HfSi5Ge6 (P-4m2)

HfSi5Ge6 was modelled from SnSi5Ge6 (P-4m2; itself made from SiGe by substitution) by replacing Sn by Hf.

How was it computed?
PBEsol: plane-wave DFT (GPAW), gave the structure
PET-OMAD-S: machine-learned potential, relaxed for itself

Computing times, on virtual CPUs of a shared server
Method | k-points | One run
PBEsol (GPAW) | 8×8×2 | 3.3 min on 2 CPUs
PET-OMAD-S | n/a | under 1 s on 1 CPU
One run is the wall time to compute the 12-atom cell from scratch, at fixed geometry with those k-points, plus any analysis of its bands, orbitals and charges, which differs between methods.

The density of states is a broadened average over interpolated bands, and can be 20% or more from the value at the Fermi level itself.

Where are the atoms?
The crystal is tetragonal (P-4m2). Its primitive cell in extended XYZ format, in Å:
12
Lattice="3.9394 0 0 0 3.9394 0 0 0 17.3683" pbc="T T T"
Si 0 0 14.591
Si 1.97 1.97 0
Si 0 0 2.777
Si 1.97 1.97 5.56
Si 1.97 1.97 11.808
Ge 1.97 0 15.982
Ge 0 1.97 1.387
Ge 1.97 0 4.159
Ge 0 1.97 6.935
Ge 1.97 0 10.434
Ge 0 1.97 13.209
Hf 0 0 8.684

What is known of its stability?
At 0 K, PET-OMAD-S finds it unstable, with imaginary vibration at the zone centre (down to 41i cm⁻¹). In PBEsol it is unstable against its elements.

What does the calculation predict?
Property | Method and value
Formation energy (eV/atom) | PBEsol gives 0.161, PET-OMAD-S gives 0.124
Volume per atom (Å³) | PBEsol gives 22.46, PET-OMAD-S gives 22.20
Density of states within 0.4 eV of E_F (states/eV per atom) | PBEsol gives 0.23

It has no band gap in PBEsol, and the states at the Fermi level are mainly Hf d and Ge p. The tight-binding model GFN1-xTB has no result, as it failed a test of convergence.